Trigonal YAuOS from first principles

This crystal was derived from YAgOS (P3m1; itself made from ZnO by substitution) by replacing Ag by Au.

Method
We optimised the atoms and lattice with plane-wave PBEsol in VASP, keeping the symmetry. We then ran the hybrid HSE06@PBE (GPAW) and r2SCAN (GPAW) on the result. For comparison we relaxed it with the machine-learned potential SevenNet-l3i5.

Computing times, on virtual CPUs of a shared server
Method | k-points | One run
PBEsol (VASP) | 7×7×7 | not given
r2SCAN (GPAW) | 7×7×7 | 3.2 min on 2 CPUs
HSE06@PBE (GPAW) | 4×4×4 | 96 s on 2 CPUs
SevenNet-l3i5 | n/a | under 1 s on 1 CPU
One run is the wall time to compute the 4-atom cell from scratch, at fixed geometry with those k-points, plus any analysis of its bands, orbitals and charges, which differs between methods.

A machine-learned potential finds that this structure, once disturbed, distorts and gains at least 242 meV per atom. The HSE06@PBE k-mesh misses a band edge, which was reached by a step of 0.22 eV along the PBEsol bands. The formation energy's elemental references include the S8 molecule.

Properties
Property | Method and value
Band gap (eV) | PBEsol gives 0.13, HSE06@PBE gives 1.19, r2SCAN gives 0.43
Formation energy (eV/atom) | PBEsol gives −1.353, SevenNet-l3i5 gives −1.343
Volume per atom (Å³) | PBEsol gives 22.23, SevenNet-l3i5 gives 23.52
Highest TO phonon at Γ (cm⁻¹) | PBEsol gives 487, SevenNet-l3i5 gives 472

Stability
At 0 K, PBEsol finds it unstable, with imaginary vibration at the zone centre (down to 98i cm⁻¹).

Structure
data_YAuOS
_symmetry_space_group_name_H-M 'P3m1'
_symmetry_Int_Tables_number 156
_cell_length_a 4.779
_cell_length_b 4.779
_cell_length_c 4.496
_cell_angle_alpha 90
_cell_angle_beta 90
_cell_angle_gamma 120
loop_
_atom_site_label
_atom_site_fract_x
_atom_site_fract_y
_atom_site_fract_z
O1 0.3333 0.6667 0.9521
S1 0 0 0.4133
Y1 0.3333 0.6667 0.4844
Au1 0 0 0.9109

Y has 2 O at 2.10 to 2.39 and 3 S at 2.78 Å.